Trigonal ZnTiF6 from first principles

The starting structure is a calculated one from the Alexandria database (agm005745322).

How was it computed?
We optimised the atoms and lattice with plane-wave PBEsol in Quantum ESPRESSO, keeping the symmetry. We then ran the hybrid HSE06 (VASP) on the result. For comparison we relaxed it with the machine-learned potential SevenNet-0 and r2SCAN (VASP).

Computing times, on virtual CPUs of a shared Intel Xeon server
Method | k-points | One run
PBEsol (Quantum ESPRESSO) | 6×6×3 | 4.1 min on 4 CPUs
r2SCAN (VASP) | 6×6×3 | not given
OFR2 (VASP) | 6×6×3 | not given
DD-RSH-CAM (VASP) | 3×3×2 | not given
HSE06 (VASP) | 3×3×2 | not given
HSE06+BSE (VASP) | 4×4×2 | not given
SevenNet-0 | n/a | under 1 s on 1 CPU
One run is the wall time to compute the 16-atom cell from scratch, at fixed geometry with those k-points, plus any analysis of its bands, orbitals and charges, which differs between methods. One run of DD-RSH-CAM (VASP) leaves out the run for its permittivity. The time of a method with +BSE in its name includes its semilocal bands and screening, but not the run whose gap it borrows.

Where are the atoms?
data_ZnTiF6
_symmetry_space_group_name_H-M 'P-31c'
_symmetry_Int_Tables_number 163
_cell_length_a 5.018
_cell_length_b 5.018
_cell_length_c 9.223
_cell_angle_alpha 90
_cell_angle_beta 90
_cell_angle_gamma 120
loop_
_atom_site_label
_atom_site_fract_x
_atom_site_fract_y
_atom_site_fract_z
F1 0.0393 0.3218 0.1178
Ti1 0 0 0
Zn1 0.3333 0.6667 0.25

Ti has 6 F at 1.87 Å; Zn has 6 F at 2.03 Å.

What is known of its stability?
At 0 K, local-orbital LDA in the program SIESTA finds no imaginary vibration at the zone centre.

What does the calculation predict?
Property | PBEsol | HSE06 | SevenNet-0 | r2SCAN
Band gap (eV) | 4.29 | 6.50 | n/a | 4.56
Formation energy (eV/atom) | −3.005 | n/a | −2.958 | −3.282
Volume per atom (Å³) | 12.57 | n/a | 13.42 | 12.25
Bulk modulus (GPa) | 30 | n/a | 26 | n/a
Harmonic-mean electron mass (m_e) | n/a | n/a | n/a | 4.531
Shear modulus (GPa) | 30 | n/a | 26 | n/a

In PBEsol the gap is nearly direct; the valence edge is mainly F p and Zn d; the conduction edge is mainly Ti d. Local-orbital LDA in the program SIESTA disagrees on the bulk modulus, giving 79 GPa. The hybrid DD-RSH-CAM in the program VASP disagrees on the band gap, giving 10.38 eV. Excitons were added by the Bethe-Salpeter equation (HSE06+BSE, in VASP), on PBEsol bands moved rigidly to the gap of HSE06. In tests, such excitons' binding energies lay up to 35% above those of published calculations. The ions are held still. In a polar crystal their screening weakens the real binding, at times severalfold if it is well under 1 eV. The equation's k-mesh and limited bands can put its refractive index 5% off, or 10% near the absorption edge. HSE06's gap is often 1 to 3 eV too narrow in a wide-gap crystal, and about 1 eV in a thin film, which puts the excitons too low by as much, and an index up to 15% too high. In HSE06+BSE, the lowest direct exciton's binding energy is 2.43 eV, the lowest bright exciton's energy is 4.62 eV and the mean refractive index at 589 nm is 1.68. The binding energy counts from the smallest direct gap, and that exciton is dark or weak.